Relaxed structures: HfNiSi

A uniaxial stress strained HfNiSi along [001]. Positive strain is tensile. Indices refer to the conventional cell of the ordered crystal (F-43m). The atoms and the rest of the lattice relaxed, so that the only stress is the imposed one.

HfNiSi (F-43m), +0.75% uniaxial strain along [001], relaxed in PBEsol (GPAW):
{"group": "I-4m2", "cell": {"a": 4.047, "c": 5.777}, "sites": [["Hf", "2d", 0, 0.5, 0.75], ["Ni", "2a", 0, 0, 0], ["Si", "2c", 0, 0.5, 0.25]]}

HfNiSi (F-43m), +1.5% uniaxial strain along [001], relaxed in PBEsol (GPAW):
{"group": "I-4m2", "cell": {"a": 4.039, "c": 5.82}, "sites": [["Hf", "2d", 0, 0.5, 0.75], ["Ni", "2a", 0, 0, 0], ["Si", "2c", 0, 0.5, 0.25]]}

HfNiSi (F-43m), +2.25% uniaxial strain along [001], relaxed in PBEsol (GPAW):
{"group": "I-4m2", "cell": {"a": 4.031, "c": 5.863}, "sites": [["Hf", "2d", 0, 0.5, 0.75], ["Ni", "2a", 0, 0, 0], ["Si", "2c", 0, 0.5, 0.25]]}

HfNiSi (F-43m), +2.25% uniaxial strain along [001], other dimensions held, relaxed in PBEsol (GPAW):
{"group": "I-4m2", "cell": {"a": 4.055, "c": 5.863}, "sites": [["Hf", "2d", 0, 0.5, 0.75], ["Ni", "2a", 0, 0, 0], ["Si", "2c", 0, 0.5, 0.25]]}
